Computed properties of Mg2Cd2Se3S (Imm2)

Mg2Cd2Se3S was built from MgCdS2 (I41/amd) by replacing 75% of the S by Se in an ordered pattern.

Structure relaxed by HSE06 in our DFT code. Also run on that structure: mBJ (VASP). Relaxed separately: r2SCAN (our DFT code) and the machine-learned potential PET-OMAD-S.

Computing times, on virtual CPUs of a shared AMD EPYC server
Method | k-points | One run
HSE06 (our DFT code) | 7×7×7 | 69 s on 8 CPUs
r2SCAN (our DFT code) | 7×7×7 | 2.1 min on 1 CPU
mBJ (VASP) | 7×7×7 | not given
PET-OMAD-S | n/a | under 1 s on 1 CPU
One run is the wall time to compute the 8-atom cell from scratch, at fixed geometry with those k-points, plus any analysis of its bands, orbitals and charges, which differs between methods.

The formation energy's elemental references include the S8 molecule.

The crystal is orthorhombic (Imm2). Its primitive cell in extended XYZ format, in Å:
8
Lattice="-2.7609 2.7624 5.5406 2.7609 -2.7624 5.5406 2.7609 2.7624 -5.5406" pbc="T T T"
Mg 2.761 0 2.775
Mg 0 0 5.438
Se 0 0 8.224
Se 2.761 0 0.062
Se 2.761 0 5.465
S 0 0 2.85
Cd 0 0 0.108
Cd 0 2.762 2.782

Property | Method and value
Band gap (eV) | HSE06 gives 1.10, r2SCAN gives 0.79, mBJ gives 1.31
Formation energy (eV/atom) | HSE06 gives −1.012, r2SCAN gives −1.075, PET-OMAD-S gives −0.880
Volume per atom (Å³) | HSE06 gives 21.13, r2SCAN gives 21.18, PET-OMAD-S gives 20.73
Bulk modulus (GPa) | PET-OMAD-S gives 68
Harmonic-mean hole mass (m_e) | r2SCAN gives 0.44, mBJ gives 0.50
Shear modulus (GPa) | PET-OMAD-S gives 36
Debye temperature from elasticity (K) | PET-OMAD-S gives 311

In HSE06 the gap is indirect. PBEsol in our DFT code disagrees on the band gap, giving 0.22 eV.

At 0 K, HSE06 finds no imaginary vibration at the zone centre. Its HSE06 energy of mixing from MgCdS2 and MgCdSe2 in the I41/amd structure is +9 meV/atom.